Relaxed structures: Ba3Ti2SnO9

In Ba3Ti2SnO9, every Ti atom was replaced by Zr, Nb or Hf. Each began in the structure of Ba3Ti2SnO9, and the atoms and the lattice relaxed within its symmetry.

Ba3Zr2SnO9 (P4/mmm), relaxed in PBEsol (VASP):
{"group": "P4/mmm", "cell": {"a": 4.172, "c": 12.439}, "sites": [["Ba", "1a", 0, 0, 0], ["Ba", "2g", 0, 0, 0.3363], ["O", "1c", 0.5, 0.5, 0], ["O", "2e", 0, 0.5, 0.5], ["O", "2h", 0.5, 0.5, 0.3356], ["O", "4i", 0, 0.5, 0.1671], ["Sn", "1d", 0.5, 0.5, 0.5], ["Zr", "2h", 0.5, 0.5, 0.1677]]}

Ba3Hf2SnO9 (P4/mmm), relaxed in PBEsol (VASP):
{"group": "P4/mmm", "cell": {"a": 4.146, "c": 12.375}, "sites": [["Ba", "1a", 0, 0, 0], ["Ba", "2g", 0, 0, 0.3351], ["Hf", "2h", 0.5, 0.5, 0.167], ["O", "1c", 0.5, 0.5, 0], ["O", "2e", 0, 0.5, 0.5], ["O", "2h", 0.5, 0.5, 0.334], ["O", "4i", 0, 0.5, 0.1666], ["Sn", "1d", 0.5, 0.5, 0.5]]}

Ba3Zr2SnO9 (Pmm2), held on the lattice of Ba3Ti2SnO9, relaxed in PBEsol (VASP):
{"group": "Pmm2", "cell": {"a": 4.021, "b": 12.009, "c": 4.086}, "sites": [["Ba", "1b", 0, 0.5, 0.9962], ["Ba", "2g", 0, 0.1643, 0.9961], ["O", "1a", 0, 0, 0.496], ["O", "1c", 0.5, 0, 0.996], ["O", "1d", 0.5, 0.5, 0.496], ["O", "2g", 0, 0.333, 0.4956], ["O", "2h", 0.5, 0.1642, 0.496], ["O", "2h", 0.5, 0.3328, 0.996], ["Sn", "1c", 0.5, 0, 0.496], ["Zr", "2h", 0.5, 0.332, 0.4961]]}
